Relaxed structures: ScInAlN3

In ScInAlN3, one N atom in 24 (site 5 of 6) was replaced by C or O. All runs used one cell of 48 atoms, in which the atoms and the lattice relaxed.

C substituting for N (site 5 of 6) in ScInAlN3 (P3m1), 1 in 24, relaxed in PBE (VASP):
{"group": "P3m1", "cell": {"a": 6.288, "c": 15.509}, "sites": [["Al", "1a", 0, 0, 0.5004], ["Al", "1c", "2/3", "1/3", 0.1698], ["Al", "3d", 0.1666, 0.3331, 0.1698], ["Al", "3d", 0.5011, 0.0022, 0.5], ["C", "1a", 0, 0, 0.7451], ["In", "1a", 0, 0, 0.0039], ["In", "1b", "1/3", "2/3", 0.335], ["In", "3d", 0.0009, 0.5005, 0.0049], ["In", "3d", 0.3331, 0.1666, 0.3348], ["N", "1a", 0, 0, 0.2414], ["N", "1b", "1/3", "2/3", 0.0993], ["N", "1b", "1/3", "2/3", 0.5735], ["N", "1c", "2/3", "1/3", 0.4286], ["N", "1c", "2/3", "1/3", 0.9143], ["N", "3d", 0.1667, 0.3333, 0.4292], ["N", "3d", 0.1676, 0.3352, 0.9142], ["N", "3d", 0.3332, 0.1666, 0.0988], ["N", "3d", 0.3351, 0.1676, 0.5731], ["N", "3d", 0.5, 0, 0.2415], ["N", "3d", 0.5001, 0.0001, 0.7449], ["Sc", "1b", "1/3", "2/3", 0.8292], ["Sc", "1c", "2/3", "1/3", 0.6597], ["Sc", "3d", 0.1672, 0.3345, 0.6576], ["Sc", "3d", 0.3344, 0.1672, 0.8311]]}

O substituting for N (site 5 of 6) in ScInAlN3 (P3m1), 1 in 24, relaxed in PBE (VASP):
{"group": "P3m1", "cell": {"a": 6.277, "c": 15.462}, "sites": [["Al", "1a", 0, 0, 0.5016], ["Al", "1c", "2/3", "1/3", 0.1696], ["Al", "3d", 0.1667, 0.3333, 0.1697], ["Al", "3d", 0.5008, 0.0017, 0.5009], ["In", "1a", 0, 0, 0.004], ["In", "1b", "1/3", "2/3", 0.3354], ["In", "3d", 0.0009, 0.5004, 0.0041], ["In", "3d", 0.3331, 0.1666, 0.3352], ["N", "1a", 0, 0, 0.241], ["N", "1b", "1/3", "2/3", 0.0986], ["N", "1b", "1/3", "2/3", 0.5745], ["N", "1c", "2/3", "1/3", 0.4301], ["N", "1c", "2/3", "1/3", 0.912], ["N", "3d", 0.0001, 0.5, 0.7447], ["N", "3d", 0.1659, 0.3318, 0.9127], ["N", "3d", 0.1668, 0.3337, 0.4296], ["N", "3d", 0.3316, 0.1658, 0.5741], ["N", "3d", 0.3339, 0.167, 0.0982], ["N", "3d", 0.5001, 0.0002, 0.2414], ["O", "1a", 0, 0, 0.7446], ["Sc", "1b", "1/3", "2/3", 0.8288], ["Sc", "1c", "2/3", "1/3", 0.6604], ["Sc", "3d", 0.169, 0.338, 0.6585], ["Sc", "3d", 0.338, 0.169, 0.8307]]}
